Relaxed structures: AgAlS2

A uniaxial stress strained AgAlS2 along [1-100]. Positive strain is tensile. The atoms and the rest of the lattice relaxed, so that the only stress is the imposed one.

AgAlS2 (P3m1), relaxed in PBE+D3(BJ) (CP2K):
{"group": "P3m1", "cell": {"a": 3.477, "c": 6.854}, "sites": [["Ag", "1b", "1/3", "2/3", 0.5428], ["Al", "1a", 0, 0, 0.0083], ["S", "1b", "1/3", "2/3", 0.1897], ["S", "1c", "2/3", "1/3", 0.8043]]}

AgAlS2 (P3m1), -1% uniaxial strain along [1-100], relaxed in PBEsol (our DFT code):
{"group": "Cm", "cell": {"a": 5.994, "b": 3.506, "c": 6.767, "beta": 90.01}, "sites": [["Ag", "2a", 0.3296, 0, 0.4548], ["Al", "2a", 0.0007, 0, 0.992], ["S", "2a", 0.1683, 0.5, 0.2004], ["S", "2a", 0.3348, 0, 0.8078]]}

AgAlS2 (P3m1), -1% uniaxial strain along [1-100], relaxed in AM05 (VASP):
{"group": "Cm", "cell": {"a": 6.002, "b": 3.511, "c": 6.771, "beta": 90.03}, "sites": [["Ag", "2a", 0.3293, 0, 0.4548], ["Al", "2a", 0.0007, 0, 0.9921], ["S", "2a", 0.1685, 0.5, 0.2], ["S", "2a", 0.3348, 0, 0.8081]]}

AgAlS2 (P3m1), -1% uniaxial strain along [1-100], relaxed in r2SCAN (our DFT code):
{"group": "Cm", "cell": {"a": 6.031, "b": 3.528, "c": 6.865, "beta": 90.03}, "sites": [["Ag", "2a", 0.3288, 0, 0.5426], ["Al", "2a", 0.0008, 0, 0.0083], ["S", "2a", 0.1688, 0.5, 0.8046], ["S", "2a", 0.3349, 0, 0.1895]]}

AgAlS2 (P3m1), -1% uniaxial strain along [1-100], relaxed in PBE+D3(BJ) (CP2K):
{"group": "Cm", "cell": {"a": 5.963, "b": 3.488, "c": 6.866, "beta": 90.07}, "sites": [["Ag", "2a", 0.3282, 0, 0.5423], ["Al", "2a", 0.0011, 0, 0.0083], ["S", "2a", 0.1684, 0.5, 0.8044], ["S", "2a", 0.3355, 0, 0.19]]}

AgAlS2 (P3m1), +1% uniaxial strain along [1-100], relaxed in PBEsol (our DFT code):
{"group": "Cm", "cell": {"a": 6.115, "b": 3.485, "c": 6.739, "beta": 90.03}, "sites": [["Ag", "2a", 0.1625, 0.5, 0.5462], ["Al", "2a", 0.0007, 0, 0.008], ["S", "2a", 0.1682, 0.5, 0.1916], ["S", "2a", 0.3353, 0, 0.7992]]}

AgAlS2 (P3m1), +1% uniaxial strain along [1-100], relaxed in AM05 (VASP):
{"group": "Cm", "cell": {"a": 6.123, "b": 3.49, "c": 6.743, "beta": 90.01}, "sites": [["Ag", "2a", 0.1623, 0.5, 0.5462], ["Al", "2a", 0.0007, 0, 0.0079], ["S", "2a", 0.1682, 0.5, 0.1913], ["S", "2a", 0.3355, 0, 0.7996]]}

AgAlS2 (P3m1), +1% uniaxial strain along [1-100], relaxed in r2SCAN (our DFT code):
{"group": "Cm", "cell": {"a": 6.152, "b": 3.505, "c": 6.839, "beta": 90.08}, "sites": [["Ag", "2a", 0.1611, 0.5, 0.5435], ["Al", "2a", 0.0009, 0, 0.0083], ["S", "2a", 0.1685, 0.5, 0.189], ["S", "2a", 0.3362, 0, 0.8042]]}

AgAlS2 (P3m1), +1% uniaxial strain along [1-100], relaxed in PBE+D3(BJ) (CP2K):
{"group": "Cm", "cell": {"a": 6.084, "b": 3.467, "c": 6.842, "beta": 90.11}, "sites": [["Ag", "2a", 0.1599, 0.5, 0.5432], ["Al", "2a", 0.0015, 0, 0.0083], ["S", "2a", 0.1693, 0.5, 0.1895], ["S", "2a", 0.336, 0, 0.8041]]}

AgAlS2 (P3m1), +2% uniaxial strain along [1-100], relaxed in PBEsol (our DFT code):
{"group": "Cm", "cell": {"a": 6.176, "b": 3.476, "c": 6.724, "beta": 90.12}, "sites": [["Ag", "2a", 0.1583, 0.5, 0.5466], ["Al", "2a", 0.0012, 0, 0.0081], ["S", "2a", 0.1698, 0.5, 0.1913], ["S", "2a", 0.3374, 0, 0.799]]}

AgAlS2 (P3m1), +2% uniaxial strain along [1-100], relaxed in AM05 (VASP):
{"group": "Cm", "cell": {"a": 6.184, "b": 3.48, "c": 6.728, "beta": 90.09}, "sites": [["Ag", "2a", 0.1574, 0.5, 0.5466], ["Al", "2a", 0.0014, 0, 0.0079], ["S", "2a", 0.1698, 0.5, 0.191], ["S", "2a", 0.338, 0, 0.7994]]}

AgAlS2 (P3m1), +2% uniaxial strain along [1-100], relaxed in r2SCAN (our DFT code):
{"group": "Cm", "cell": {"a": 6.213, "b": 3.494, "c": 6.829, "beta": 90.26}, "sites": [["Ag", "2a", 0.1514, 0.5, 0.5434], ["Al", "2a", 0.0027, 0, 0.0084], ["S", "2a", 0.1717, 0.5, 0.1889], ["S", "2a", 0.3408, 0, 0.8043]]}

AgAlS2 (P3m1), +2% uniaxial strain along [1-100], relaxed in PBE+D3(BJ) (CP2K):
{"group": "Cm", "cell": {"a": 6.144, "b": 3.457, "c": 6.829, "beta": 90.31}, "sites": [["Ag", "2a", 0.1525, 0.5, 0.5433], ["Al", "2a", 0.003, 0, 0.0084], ["S", "2a", 0.1723, 0.5, 0.1893], ["S", "2a", 0.3389, 0, 0.804]]}

AgAlS2 (P3m1), +2% uniaxial strain along [1-100], other dimensions held, relaxed in PBEsol (our DFT code):
{"group": "Cm", "cell": {"a": 6.176, "b": 3.496, "c": 6.754, "beta": 90.0}, "sites": [["Ag", "2a", 0.1599, 0.5, 0.4536], ["Al", "2a", 0.0009, 0, 0.9919], ["S", "2a", 0.1688, 0.5, 0.809], ["S", "2a", 0.3371, 0, 0.2005]]}

AgAlS2 (P3m1), +2% uniaxial strain along [1-100], other dimensions held, relaxed in AM05 (VASP):
{"group": "Cm", "cell": {"a": 6.184, "b": 3.5, "c": 6.757, "beta": 90.0}, "sites": [["Ag", "2a", 0.159, 0.5, 0.4536], ["Al", "2a", 0.0011, 0, 0.992], ["S", "2a", 0.1689, 0.5, 0.8093], ["S", "2a", 0.3376, 0, 0.2001]]}

AgAlS2 (P3m1), +2% uniaxial strain along [1-100], other dimensions held, relaxed in r2SCAN (our DFT code):
{"group": "Cm", "cell": {"a": 6.213, "b": 3.517, "c": 6.853, "beta": 90.0}, "sites": [["Ag", "2a", 0.1546, 0.5, 0.4566], ["Al", "2a", 0.002, 0, 0.9916], ["S", "2a", 0.1699, 0.5, 0.8116], ["S", "2a", 0.3401, 0, 0.1952]]}

AgAlS2 (P3m1), +2% uniaxial strain along [1-100], other dimensions held, relaxed in PBE+D3(BJ) (CP2K):
{"group": "Cm", "cell": {"a": 6.144, "b": 3.478, "c": 6.854, "beta": 90.0}, "sites": [["Ag", "2a", 0.1568, 0.5, 0.4567], ["Al", "2a", 0.0018, 0, 0.9916], ["S", "2a", 0.1698, 0.5, 0.8111], ["S", "2a", 0.3382, 0, 0.1955]]}
